Computed properties of Ti3W5 (I-4m2)

This crystal was modelled from Nb3W5 (I-4m2; itself made from W by substitution) by replacing Nb by Ti.

How was it computed?
The geometry is from r2SCAN (500 eV cutoff) under symmetry constraints. Values from PBEsol follow a separate relaxation.

Computing times, on virtual CPUs of a shared AMD EPYC server
Method | k-points | One run
r2SCAN | 8×8×8 | 78 s on 1 CPU
PBEsol | 8×8×8 | 43 s on 1 CPU
r2SCAN+SOC | 8×8×8 | 1.7 min on 2 CPUs
HSE06 | 7×7×7 | 62 s on 6 CPUs
One run is the wall time to compute the 8-atom cell from scratch, at fixed geometry with those k-points, plus any analysis of its bands, orbitals and charges, which differs between methods.

The resistivity is only the part that phonons cause in a perfect, ordered crystal, by the Boltzmann equation with harmonic phonons and no thermal expansion. In tests, half of 74 compounds measured 1.1 to 2 times r2SCAN's value, or 1.2 to 2.1 times PBEsol's, in part from their defects. A quarter measured more, carbides often several times as much, and a few about a third less than was computed. Spin-orbit coupling is left out, and can matter with W: in tests with Ta, W, Re, Ir and Pt, leaving it out put the resistivity 4 to 36% low. The mean over directions is the inverse of the mean conductivity, and is near a polycrystal's value.

Where are the atoms?
data_Ti3W5
_symmetry_space_group_name_H-M 'I-4m2'
_symmetry_Int_Tables_number 119
_cell_length_a 4.493
_cell_length_b 4.493
_cell_length_c 12.61
_cell_angle_alpha 90
_cell_angle_beta 90
_cell_angle_gamma 90
loop_
_atom_site_label
_atom_site_fract_x
_atom_site_fract_y
_atom_site_fract_z
Ti1 0 0 0.121
Ti2 0 0.5 0.25
W1 0 0 0.3751
W2 0 0.5 0.0028
W3 0.5 0 0.25

What does the calculation predict?
Property | r2SCAN | PBEsol
Formation energy (eV/atom) | −0.037 | −0.061
Volume per atom (Å³) | 15.91 | 15.59
Resistivity from phonons at 300 K (mean over directions), in μΩ cm | 23.98 | 19.97
Bulk modulus (GPa) | n/a | 235

It has no band gap in r2SCAN, and the states at the Fermi level are mainly Ti d and W d. It has none in HSE06 either.

What is known of its stability?
At 0 K, r2SCAN finds no imaginary vibration in a supercell of 216 atoms.